Relaxed structures: ScCu2InO4

In ScCu2InO4, every In atom was replaced by Al or Ga. Each began in the structure of ScCu2InO4, and the atoms and the lattice relaxed within its symmetry.

ScCu2GaO4 (P2/m), relaxed in PBE (VASP):
{"group": "P2/m", "cell": {"a": 5.445, "b": 3.142, "c": 6.031, "beta": 107.47}, "sites": [["Cu", "1a", 0, 0, 0], ["Cu", "1e", 0.5, 0.5, 0], ["Ga", "1f", 0, 0.5, 0.5], ["O", "2m", 0.0944, 0, 0.3223], ["O", "2n", 0.3802, 0.5, 0.6775], ["Sc", "1g", 0.5, 0, 0.5]]}

ScCu2GaO4 (P2/m), held on the lattice of ScCu2InO4, relaxed in PBE (VASP):
{"group": "P2/m", "cell": {"a": 5.747, "b": 3.303, "c": 6.085, "beta": 107.98}, "sites": [["Cu", "1a", 0, 0, 0], ["Cu", "1e", 0.5, 0.5, 0], ["Ga", "1f", 0, 0.5, 0.5], ["O", "2m", 0.0982, 0, 0.3257], ["O", "2n", 0.3797, 0.5, 0.6729], ["Sc", "1g", 0.5, 0, 0.5]]}
